Relaxed structures: Ru3Co5

Biaxial strain was applied to Ru3Co5 in the (010) plane. Positive strain is tensile. Indices refer to the conventional cell of the ordered crystal (Pmm2). On the cubic axes of the simpler crystal in which Co and Ru aren't told apart, (010) is of the type {110}. The atoms and the rest of the lattice relaxed, so that the only stress is the imposed one.

Ru3Co5 (Pmm2), -3% biaxial strain in the (010) plane, relaxed in LDA (VASP):
{"group": "Pmm2", "cell": {"a": 3.413, "b": 5.145, "c": 4.833}, "sites": [["Co", "1c", 0.5, 0, 0.2373], ["Co", "1c", 0.5, 0, 0.7577], ["Co", "1d", 0.5, 0.5, 0.2452], ["Co", "2g", 0, 0.2435, 0.0041], ["Ru", "1d", 0.5, 0.5, 0.7632], ["Ru", "2g", 0, 0.2427, 0.4941]]}

Ru3Co5 (Pmm2), -1.5% biaxial strain in the (010) plane, relaxed in LDA (VASP):
{"group": "Pmm2", "cell": {"a": 3.466, "b": 5.086, "c": 4.908}, "sites": [["Co", "1c", 0.5, 0, 0.2374], ["Co", "1c", 0.5, 0, 0.7572], ["Co", "1d", 0.5, 0.5, 0.2451], ["Co", "2g", 0, 0.2444, 0.0042], ["Ru", "1d", 0.5, 0.5, 0.7634], ["Ru", "2g", 0, 0.2437, 0.4941]]}

Ru3Co5 (Pmm2), +1.5% biaxial strain in the (010) plane, relaxed in LDA (VASP):
{"group": "Pmm2", "cell": {"a": 3.572, "b": 4.991, "c": 5.057}, "sites": [["Co", "1c", 0.5, 0, 0.2379], ["Co", "1c", 0.5, 0, 0.7561], ["Co", "1d", 0.5, 0.5, 0.245], ["Co", "2g", 0, 0.2461, 0.0042], ["Ru", "1d", 0.5, 0.5, 0.7645], ["Ru", "2g", 0, 0.2453, 0.494]]}

Ru3Co5 (Pmm2), +3% biaxial strain in the (010) plane, relaxed in LDA (VASP):
{"group": "Pmm2", "cell": {"a": 3.624, "b": 4.951, "c": 5.132}, "sites": [["Co", "1c", 0.5, 0, 0.2383], ["Co", "1c", 0.5, 0, 0.755], ["Co", "1d", 0.5, 0.5, 0.2449], ["Co", "2g", 0, 0.2469, 0.0041], ["Ru", "1d", 0.5, 0.5, 0.7658], ["Ru", "2g", 0, 0.2459, 0.4939]]}

Ru3Co5 (Pmm2), +3% biaxial strain in the (010) plane, other dimensions held, relaxed in LDA (VASP):
{"group": "Pmm2", "cell": {"a": 3.624, "b": 5.036, "c": 5.132}, "sites": [["Co", "1c", 0.5, 0, 0.2391], ["Co", "1c", 0.5, 0, 0.7543], ["Co", "1d", 0.5, 0.5, 0.2451], ["Co", "2g", 0, 0.2471, 0.0042], ["Ru", "1d", 0.5, 0.5, 0.7644], ["Ru", "2g", 0, 0.2454, 0.4943]]}
